Crystal record: Rb7MnP4 (Pmn21)

The starting structure is that of K7TaAs4 (Pmn21), with Ta replaced by Mn, As replaced by P, and K replaced by Rb.

Method
VASP relaxed the atoms and the lattice in PBE, with PBE PAW potentials (P, Mn_pv, Rb_sv), a 520 eV cutoff, Gaussian smearing of 0.1 eV and 3×3×3 k-points along the computed cell's own vectors. The spins are collinear and spin–orbit coupling is left out, so no moment has an orbital part. An atom's moment is the part within a sphere round it, so the atoms' moments needn't add up to the cell's. In a test, such moments on V to Ni lay typically 0.2 to 0.4 μB from measured ordered moments. In a test, a search of spin orders like the one below ended with antiparallel spins for three in four known antiferromagnets, and with parallel ones for seven in eight ferromagnets.

Computing times, on virtual CPUs of a shared server
Method | k-points | Work | Runs | Total CPU time
PBE (VASP) | 3×3×3 | 1 cell of 24 atoms, relaxed | 5 | 3.4 h
A total includes any relaxation, mostly from another method's geometry, and further runs for band edges, spin states, other properties or references, whose cells and meshes can differ.

The PBE formation energy is against the pure elements, each relaxed by the same method, and has no fitted corrections. In a test on known compounds, such values lay typically 0.05 eV per atom from measured enthalpies, and over 0.18 in one case of ten. It doesn't show whether the crystal is stable against other compounds.

Results
Net spin moment of the 24-atom cell: PBE gives 4.00 μB
Formation energy: PBE gives −0.209 eV/atom
Volume: PBE gives 34.75 Å³ per atom

In PBE the state given has parallel spins, and no gap or one of under 0.1 eV. Its spins started with sizes of 4 μB on Mn. The crystal was first relaxed from a start with parallel spins, and one other pattern of signs was then tried at that geometry. The first state is the one given. The other had antiparallel spins that cancel, and lay 20 meV per atom of Mn above it. An order that wasn't tried may lie lower. The relaxation kept the symmetry of the atoms and their starting spins. Any distortions of under 0.02 Å were then averaged out.

Structure
The crystal is orthorhombic, Pmn21 (No. 31), with a = 10.487 Å, b = 9.351 Å, c = 8.506 Å. These and the sites are of the conventional cell, and the computed one has 24 atoms.

Element | Site | Position | Spin moment in PBE (μB)
P | 2a | 0, 0.6811, 0.7313 | −0.06
P | 4b | 0.1819, 0.7866, 0.0827 | −0.06
P | 2a | 0, 0.4350, 0.0692 | −0.07
Mn | 2a | 0, 0.6687, 0.9982 | 2.13
Rb | 4b | 0.2132, 0.1675, 0.2093 | 0.00
Rb | 4b | 0.2154, 0.5261, 0.3693 | 0.00
Rb | 2a | 0, 0.3372, 0.6644 | 0.00
Rb | 2a | 0, 0.0209, 0.8817 | 0.00
Rb | 2a | 0, 0.8661, 0.3909 | 0.00